Relaxed structures: In3GaP4

Biaxial strain was applied to In3GaP4 in the (111) plane. Positive strain is tensile. The atoms and the rest of the lattice relaxed, so that the only stress is the imposed one.

In3GaP4 (P-43m), -2.4% biaxial strain in the (111) plane, relaxed in PBE (VASP):
{"group": "R3m", "cell": {"a": 8.067, "c": 10.256}, "sites": [["Ga", "3a", 0, 0, 0.0004], ["In", "9b", 0.0009, 0.5004, 0.0025], ["P", "3a", 0, 0, 0.2362], ["P", "9b", 0.1737, 0.3474, 0.5853]]}

In3GaP4 (P-43m), -1.2% biaxial strain in the (111) plane, relaxed in PBE (VASP):
{"group": "R3m", "cell": {"a": 8.166, "c": 10.188}, "sites": [["Ga", "3a", 0, 0, 0.0002], ["In", "9b", 0.0004, 0.5002, 0.0012], ["P", "3a", 0, 0, 0.2377], ["P", "9b", 0.1738, 0.3476, 0.5862]]}

In3GaP4 (P-43m), +1.2% biaxial strain in the (111) plane, relaxed in PBE (VASP):
{"group": "R3m", "cell": {"a": 8.364, "c": 10.06}, "sites": [["Ga", "3a", 0, 0, 0.0002], ["In", "9b", 0.0003, 0.5002, 0.0011], ["P", "3a", 0, 0, 0.7595], ["P", "9b", 0.0144, 0.5072, 0.7457]]}

In3GaP4 (P-43m), +2.4% biaxial strain in the (111) plane, relaxed in PBE (VASP):
{"group": "R3m", "cell": {"a": 8.463, "c": 9.999}, "sites": [["Ga", "3a", 0, 0, 0.0005], ["In", "9b", 0.0005, 0.5002, 0.0021], ["P", "3a", 0, 0, 0.7584], ["P", "9b", 0.0143, 0.5072, 0.7449]]}

In3GaP4 (P-43m), +2.4% biaxial strain in the (111) plane, other dimensions held, relaxed in PBE (VASP):
{"group": "R3m", "cell": {"a": 8.463, "c": 10.122}, "sites": [["Ga", "3a", 0, 0, 0.0003], ["In", "9b", 0.0003, 0.5001, 0.0013], ["P", "3a", 0, 0, 0.7592], ["P", "9b", 0.0141, 0.5071, 0.7455]]}
